Relaxed structures: CaZrO3

In CaZrO3 at 1.5 GPa, every Zr atom was replaced by Ti, Sn or Hf. Each began in the structure of CaZrO3, and the atoms and the lattice relaxed at 1.5 GPa within its symmetry.

CaTiO3 (Pm-3m), at 1.5 GPa, relaxed in r2SCAN (VASP):
{"group": "Pm-3m", "cell": {"a": 3.849}, "sites": [["Ca", "1a", 0, 0, 0], ["O", "3c", 0, 0.5, 0.5], ["Ti", "1b", 0.5, 0.5, 0.5]]}

CaSnO3 (Pm-3m), at 1.5 GPa, relaxed in r2SCAN (VASP):
{"group": "Pm-3m", "cell": {"a": 4.012}, "sites": [["Ca", "1a", 0, 0, 0], ["O", "3c", 0, 0.5, 0.5], ["Sn", "1b", 0.5, 0.5, 0.5]]}

CaSnO3 (Pm-3m), at 1.5 GPa, relaxed in PBEsol (GPAW):
{"group": "Pm-3m", "cell": {"a": 4.003}, "sites": [["Ca", "1a", 0, 0, 0], ["O", "3c", 0, 0.5, 0.5], ["Sn", "1b", 0.5, 0.5, 0.5]]}

CaHfO3 (Pm-3m), at 1.5 GPa, relaxed in r2SCAN (VASP) (doubtful):
{"group": "Pm-3m", "cell": {"a": 4.058}, "sites": [["Ca", "1a", 0, 0, 0], ["Hf", "1b", 0.5, 0.5, 0.5], ["O", "3c", 0, 0.5, 0.5]]}

CaHfO3 (Pm-3m), at 1.5 GPa, relaxed in PBEsol (GPAW):
{"group": "Pm-3m", "cell": {"a": 4.071}, "sites": [["Ca", "1a", 0, 0, 0], ["Hf", "1b", 0.5, 0.5, 0.5], ["O", "3c", 0, 0.5, 0.5]]}
